Relaxed structures: Hf2CSb

In Hf2CSb, one C atom in 7 was replaced by B, N or P. All runs used one cell of 28 atoms, in which the atoms and the lattice relaxed.

Hf2CSb (R-3m), relaxed in HSE06:
{"group": "R-3m", "cell": {"a": 3.427, "c": 20.69}, "sites": [["C", "3a", 0, 0, 0], ["Hf", "6c", 0, 0, 0.2768], ["Sb", "3b", 0, 0, 0.5]]}

B substituting for C in Hf2CSb (R-3m), 1 in 7, relaxed in r2SCAN:
{"group": "R-3", "cell": {"a": 9.106, "c": 20.747}, "sites": [["B", "3a", 0, 0, 0], ["C", "18f", 0.0465, 0.2367, 0.6666], ["Hf", "6c", 0, 0, 0.277], ["Hf", "18f", 0.0474, 0.2384, 0.3898], ["Hf", "18f", 0.0486, 0.2418, 0.9428], ["Sb", "3b", 0, 0, 0.5], ["Sb", "18f", 0.0497, 0.2379, 0.1667]]}

B substituting for C in Hf2CSb (R-3m), 1 in 7, relaxed in PBEsol:
{"group": "R-3", "cell": {"a": 8.969, "c": 20.872}, "sites": [["B", "3a", 0, 0, 0], ["C", "18f", 0.0465, 0.2367, 0.6665], ["Hf", "6c", 0, 0, 0.2773], ["Hf", "18f", 0.0471, 0.2384, 0.3895], ["Hf", "18f", 0.0489, 0.2426, 0.943], ["Sb", "3b", 0, 0, 0.5], ["Sb", "18f", 0.05, 0.2375, 0.1666]]}

B substituting for C in Hf2CSb (R-3m), 1 in 7, relaxed in HSE06:
{"group": "R-3", "cell": {"a": 9.082, "c": 20.798}, "sites": [["B", "3a", 0, 0, 0], ["C", "18f", 0.0464, 0.8097, 0.6665], ["Hf", "6c", 0, 0, 0.2771], ["Hf", "18f", 0.0474, 0.809, 0.3898], ["Hf", "18f", 0.0488, 0.8067, 0.9428], ["Sb", "3b", 0, 0, 0.5], ["Sb", "18f", 0.0499, 0.8122, 0.1667]]}

N substituting for C in Hf2CSb (R-3m), 1 in 7, relaxed in r2SCAN:
{"group": "R-3", "cell": {"a": 9.099, "c": 20.509}, "sites": [["C", "18f", 0.048, 0.2386, 0.6666], ["Hf", "6c", 0, 0, 0.2767], ["Hf", "18f", 0.0477, 0.2379, 0.3901], ["Hf", "18f", 0.0477, 0.2381, 0.9437], ["N", "3a", 0, 0, 0], ["Sb", "3b", 0, 0, 0.5], ["Sb", "18f", 0.0463, 0.2373, 0.1667]]}

N substituting for C in Hf2CSb (R-3m), 1 in 7, relaxed in PBEsol:
{"group": "R-3", "cell": {"a": 8.961, "c": 20.643}, "sites": [["C", "18f", 0.048, 0.8093, 0.6667], ["Hf", "6c", 0, 0, 0.2769], ["Hf", "18f", 0.0475, 0.8102, 0.9439], ["Hf", "18f", 0.0478, 0.8099, 0.3899], ["N", "3a", 0, 0, 0], ["Sb", "3b", 0, 0, 0.5], ["Sb", "18f", 0.0464, 0.8087, 0.1668]]}

N substituting for C in Hf2CSb (R-3m), 1 in 7, relaxed in HSE06:
{"group": "R-3", "cell": {"a": 9.079, "c": 20.527}, "sites": [["C", "18f", 0.0481, 0.8094, 0.6666], ["Hf", "6c", 0, 0, 0.2766], ["Hf", "18f", 0.0476, 0.8098, 0.3902], ["Hf", "18f", 0.0477, 0.8096, 0.9436], ["N", "3a", 0, 0, 0], ["Sb", "3b", 0, 0, 0.5], ["Sb", "18f", 0.0464, 0.8091, 0.1667]]}

P substituting for C in Hf2CSb (R-3m), 1 in 7, relaxed in r2SCAN:
{"group": "R-3", "cell": {"a": 9.286, "c": 20.334}, "sites": [["C", "18f", 0.0459, 0.2357, 0.6661], ["Hf", "6c", 0, 0, 0.277], ["Hf", "18f", 0.0492, 0.238, 0.3912], ["Hf", "18f", 0.0537, 0.2617, 0.9406], ["P", "3a", 0, 0, 0], ["Sb", "3b", 0, 0, 0.5], ["Sb", "18f", 0.0523, 0.2341, 0.165]]}

P substituting for C in Hf2CSb (R-3m), 1 in 7, relaxed in PBEsol:
{"group": "R-3", "cell": {"a": 9.141, "c": 20.473}, "sites": [["C", "18f", 0.045, 0.2347, 0.6661], ["Hf", "6c", 0, 0, 0.2773], ["Hf", "18f", 0.0479, 0.238, 0.3907], ["Hf", "18f", 0.0538, 0.261, 0.941], ["P", "3a", 0, 0, 0], ["Sb", "3b", 0, 0, 0.5], ["Sb", "18f", 0.0531, 0.2338, 0.1651]]}

P substituting for C in Hf2CSb (R-3m), 1 in 7, relaxed in HSE06:
{"group": "R-3", "cell": {"a": 9.264, "c": 20.357}, "sites": [["C", "18f", 0.0456, 0.8101, 0.6661], ["Hf", "6c", 0, 0, 0.2771], ["Hf", "18f", 0.0489, 0.8109, 0.3914], ["Hf", "18f", 0.0539, 0.7922, 0.9405], ["P", "3a", 0, 0, 0], ["Sb", "3b", 0, 0, 0.5], ["Sb", "18f", 0.0521, 0.8186, 0.165]]}
